Relaxed structures: TiTaSi4

Biaxial strain was applied to TiTaSi4 in the (001) plane. Positive strain is tensile. Indices refer to the conventional cell of the ordered crystal (C2/m). The atoms and the rest of the lattice relaxed, so that the only stress is the imposed one.

TiTaSi4 (C2/m), relaxed in rSCAN (VASP):
{"group": "C2/m", "cell": {"a": 13.844, "b": 3.528, "c": 7.153, "beta": 90.07}, "sites": [["Si", "4i", 0.0565, 0.5, 0.8772], ["Si", "4i", 0.0582, 0.5, 0.3724], ["Si", "4i", 0.2479, 0, 0.3722], ["Si", "4i", 0.2481, 0.5, 0.1228], ["Ta", "4i", 0.1077, 0, 0.625], ["Ti", "4i", 0.1061, 0, 0.1247]]}

TiTaSi4 (C2/m), -0.5% biaxial strain in the (001) plane, relaxed in PBEsol (VASP):
{"group": "C2/m", "cell": {"a": 13.516, "b": 3.508, "c": 7.194, "beta": 90.07}, "sites": [["Si", "4i", 0.0587, 0.5, 0.8782], ["Si", "4i", 0.0604, 0.5, 0.3715], ["Si", "4i", 0.2469, 0, 0.3718], ["Si", "4i", 0.2482, 0.5, 0.1224], ["Ta", "4i", 0.1055, 0, 0.6256], ["Ti", "4i", 0.1039, 0, 0.1242]]}

TiTaSi4 (C2/m), +0.5% biaxial strain in the (001) plane, relaxed in PBEsol (VASP):
{"group": "C2/m", "cell": {"a": 13.652, "b": 3.543, "c": 7.138, "beta": 90.07}, "sites": [["Si", "4i", 0.0588, 0.5, 0.878], ["Si", "4i", 0.0602, 0.5, 0.3716], ["Si", "4i", 0.2477, 0, 0.372], ["Si", "4i", 0.2479, 0.5, 0.1225], ["Ta", "4i", 0.1061, 0, 0.6251], ["Ti", "4i", 0.1046, 0, 0.1246]]}

TiTaSi4 (C2/m), +1% biaxial strain in the (001) plane, relaxed in PBEsol (VASP):
{"group": "C2/m", "cell": {"a": 13.72, "b": 3.561, "c": 7.112, "beta": 90.07}, "sites": [["Si", "4i", 0.0588, 0.5, 0.878], ["Si", "4i", 0.0601, 0.5, 0.3717], ["Si", "4i", 0.2477, 0.5, 0.1226], ["Si", "4i", 0.2481, 0, 0.3721], ["Ta", "4i", 0.1063, 0, 0.625], ["Ti", "4i", 0.105, 0, 0.1248]]}

TiTaSi4 (C2/m), +1% biaxial strain in the (001) plane, relaxed in rSCAN (VASP):
{"group": "C2/m", "cell": {"a": 13.982, "b": 3.563, "c": 7.105, "beta": 90.08}, "sites": [["Si", "4i", 0.0565, 0.5, 0.877], ["Si", "4i", 0.0582, 0.5, 0.3727], ["Si", "4i", 0.2478, 0.5, 0.1228], ["Si", "4i", 0.2486, 0, 0.3723], ["Ta", "4i", 0.1083, 0, 0.6248], ["Ti", "4i", 0.1065, 0, 0.1249]]}

TiTaSi4 (C2/m), +1% biaxial strain in the (001) plane, other dimensions held, relaxed in PBEsol (VASP):
{"group": "C2/m", "cell": {"a": 13.72, "b": 3.561, "c": 7.166, "beta": 90.07}, "sites": [["Si", "4i", 0.0585, 0.5, 0.8777], ["Si", "4i", 0.06, 0.5, 0.3719], ["Si", "4i", 0.2479, 0, 0.3721], ["Si", "4i", 0.248, 0.5, 0.1226], ["Ta", "4i", 0.1064, 0, 0.625], ["Ti", "4i", 0.1049, 0, 0.1247]]}
